Relaxed structures: V2CoNiSi2

One point defect at a time was put into V2CoNiSi2: Co vacancy; Si-on-Ni antisite; Co interstitial. The perfect cell has 24 atoms. Its lattice was held, and the atoms relaxed.

V2CoNiSi2 (P-4m2), spin-polarized, relaxed in PBE:
{"group": "P-4m2", "cell": {"a": 3.851, "c": 5.451}, "sites": [["Co", "1a", 0, 0, 0], ["Ni", "1c", 0.5, 0.5, 0.5], ["Si", "2g", 0, 0.5, 0.7476], ["V", "2g", 0, 0.5, 0.2411]]}

A neutral Co vacancy in V2CoNiSi2 (P-4m2), 24-atom cell, spin-polarized, relaxed in PBE:
{"group": "I-4m2", "cell": {"a": 7.701, "c": 10.902}, "sites": [["Co", "2b", 0, 0, 0.5], ["Co", "4f", 0, 0.5, 0.5027], ["Ni", "8h", 0.2492, 0.2508, 0.75], ["Si", "8i", 0, 0.2512, 0.8728], ["Si", "8i", 0, 0.2569, 0.3714], ["V", "8i", 0, 0.22, 0.1049], ["V", "8i", 0, 0.2469, 0.62]]}

A neutral Si-on-Ni antisite in V2CoNiSi2 (P-4m2), 24-atom cell, spin-polarized, relaxed in PBE:
{"group": "I-4m2", "cell": {"a": 7.701, "c": 10.902}, "sites": [["Co", "8g", 0.2469, 0.2469, 0], ["Ni", "2d", 0, 0.5, 0.75], ["Ni", "4e", 0, 0, 0.2472], ["Si", "2c", 0, 0.5, 0.25], ["Si", "8i", 0, 0.2458, 0.123], ["Si", "8i", 0, 0.2484, 0.6247], ["V", "8i", 0, 0.2498, 0.3791], ["V", "8i", 0, 0.2508, 0.8777]]}

A neutral Co interstitial in V2CoNiSi2 (P-4m2), 24-atom cell, spin-polarized, relaxed in PBE:
{"group": "I-4m2", "cell": {"a": 7.701, "c": 10.902}, "sites": [["Co", "2a", 0, 0, 0], ["Co", "2b", 0, 0, 0.5], ["Co", "2c", 0, 0.5, 0.25], ["Co", "4f", 0, 0.5, 0.0014], ["Ni", "8h", 0.2492, 0.2508, 0.75], ["Si", "8i", 0, 0.2455, 0.3751], ["Si", "8i", 0, 0.2535, 0.8726], ["V", "8i", 0, 0.2398, 0.1164], ["V", "8i", 0, 0.2501, 0.6201]]}
